Relaxed structures: PdNiSi2

Biaxial strain was applied to PdNiSi2 in the (100) plane. Positive strain is tensile. Indices refer to the conventional cell of the ordered crystal (Pmn21). The atoms and the rest of the lattice relaxed, so that the only stress is the imposed one.

PdNiSi2 (Pmn21), -1% biaxial strain in the (100) plane, relaxed in PBE (VASP):
{"group": "Pmn2_1", "cell": {"a": 3.454, "b": 5.38, "c": 5.861}, "sites": [["Ni", "2a", 0, 0.7555, 0.8071], ["Pd", "2a", 0, 0.2605, 0.685], ["Si", "2a", 0, 0.4177, 0.0846], ["Si", "2a", 0, 0.9297, 0.4233]]}

PdNiSi2 (Pmn21), -2% biaxial strain in the (100) plane, relaxed in PBE (VASP):
{"group": "Pmn2_1", "cell": {"a": 3.501, "b": 5.326, "c": 5.802}, "sites": [["Ni", "2a", 0, 0.7563, 0.8077], ["Pd", "2a", 0, 0.2612, 0.6844], ["Si", "2a", 0, 0.4168, 0.0878], ["Si", "2a", 0, 0.9286, 0.4201]]}

PdNiSi2 (Pmn21), -3% biaxial strain in the (100) plane, relaxed in PBE (VASP):
{"group": "Pmn2_1", "cell": {"a": 3.551, "b": 5.271, "c": 5.743}, "sites": [["Ni", "2a", 0, 0.7572, 0.8082], ["Pd", "2a", 0, 0.262, 0.6839], ["Si", "2a", 0, 0.4159, 0.0915], ["Si", "2a", 0, 0.9276, 0.4164]]}

PdNiSi2 (Pmn21), -3% biaxial strain in the (100) plane, other dimensions held, relaxed in PBE (VASP):
{"group": "Pmn2_1", "cell": {"a": 3.409, "b": 5.271, "c": 5.743}, "sites": [["Ni", "2a", 0, 0.7585, 0.8096], ["Pd", "2a", 0, 0.2634, 0.6824], ["Si", "2a", 0, 0.4137, 0.0863], ["Si", "2a", 0, 0.9277, 0.4216]]}
